Relaxed structures: SrCaFeGeO6

The Fe and Ge atoms of SrCaFeGeO6 were arranged in different patterns on the sites that they share. All patterns used one cell of 20 atoms with 4 of these sites, and the atoms and the lattice relaxed.

SrCaFeGeO6 (I-4m2), spin-polarized, relaxed in PBEsol (VASP):
{"group": "I-4m2", "cell": {"a": 5.349, "c": 7.559}, "sites": [["Ca", "2b", 0, 0, 0.5], ["Fe", "2d", 0, 0.5, 0.75], ["Ge", "2c", 0, 0.5, 0.25], ["O", "4f", 0, 0.5, 0.0001], ["O", "8h", 0.2493, 0.2507, 0.25], ["Sr", "2a", 0, 0, 0]]}

SrCaFeGeO6 (P42/mmc), spin-polarized, unstable to distortion according to a learned potential, relaxed in r2SCAN (VASP):
{"group": "P4_2/mmc", "cell": {"a": 5.379, "c": 7.567}, "sites": [["Ca", "2d", 0, 0.5, 0.5], ["Fe", "2f", 0.5, 0.5, 0.25], ["Ge", "2e", 0, 0, 0.25], ["O", "2a", 0, 0, 0], ["O", "2b", 0.5, 0.5, 0], ["O", "8n", 0.2474, 0.2474, 0.25], ["Sr", "2c", 0, 0.5, 0]]}

SrCaFeGeO6 (P4/nmm), spin-polarized, unstable to distortion according to a learned potential, relaxed in r2SCAN (VASP):
{"group": "P4/nmm", "origin": 2, "cell": {"a": 5.362, "c": 7.588}, "sites": [["Ca", "2c", 0.25, 0.25, 0.7509], ["Fe", "2a", 0.25, 0.75, 0], ["Ge", "2b", 0.25, 0.75, 0.5], ["O", "4d", 0, 0, 0], ["O", "4e", 0, 0, 0.5], ["O", "4f", 0.25, 0.75, 0.2528], ["Sr", "2c", 0.25, 0.25, 0.2486]]}
